Computed properties of Pb4SSeTe2 (R-3m)

The starting structure is that of Pb2STe (R-3m), with 1/2 of the S replaced by Se in one ordered arrangement.

How was it computed?
The geometry is from r2SCAN (VASP, 450 eV cutoff) under symmetry constraints. Single-point runs followed with G0W0@r2SCAN (VASP). Values from PBEsol (VASP) follow a separate relaxation.

Computing times, on virtual CPUs of a shared AMD EPYC server
Method | k-points | One run
r2SCAN (VASP) | 7×7×7 | 3.7 min on 4 CPUs
PBEsol (VASP) | 7×7×7 | 3.1 min on 2 CPUs
MVS (VASP) | 7×7×7 | 8.3 min on 2 CPUs
HSE06 (VASP) | 4×4×4 | 16 min on 16 CPUs
G0W0@r2SCAN (VASP) | 4×4×4 | 1.9 h on 16 CPUs
One run is the wall time to compute the 8-atom cell from scratch, at fixed geometry with those k-points, plus any analysis of its bands, orbitals and charges, which differs between methods.

The G0W0@r2SCAN gap is rough, as its basis and k-mesh aren't fully converged. Spin-orbit coupling is left out of the properties listed below, though the crystal holds Pb and Te. The formation energy's elemental references include the S8 molecule.

Where are the atoms?
The crystal is trigonal (R-3m). Its primitive cell in POSCAR format:
Pb4SSeTe2
1.0
-2.2293 3.8612 0
2.2293 3.8612 0
-2.2293 -1.2871 -14.539
S Se Te Pb
1 1 2 4
Direct
0.5 0 0.5
0 0 0
0.2485 0.503 0.2545
0.7515 0.497 0.7455
0.373 0.2539 0.8809
0.13 0.74 0.61
0.87 0.26 0.39
0.627 0.7461 0.1191

What is known of its stability?
At 0 K, the machine-learned potential PET-MAD-S 1.6 finds no imaginary vibration in a supercell of 32 atoms.

What does the calculation predict?
Method | Band gap (eV) | Formation energy (eV/atom) | Volume per atom (Å³) | Harmonic-mean electron mass (m_e)
r2SCAN | 0.88 | −0.580 | 31.29 | 0.154
G0W0@r2SCAN | 1.03 | n/a | n/a | n/a
PBEsol | 0.40 | −0.448 | 30.05 | 0.120

In r2SCAN the gap is nearly direct; the valence edge is mainly Pb s and Te p; the conduction edge is mainly Pb p.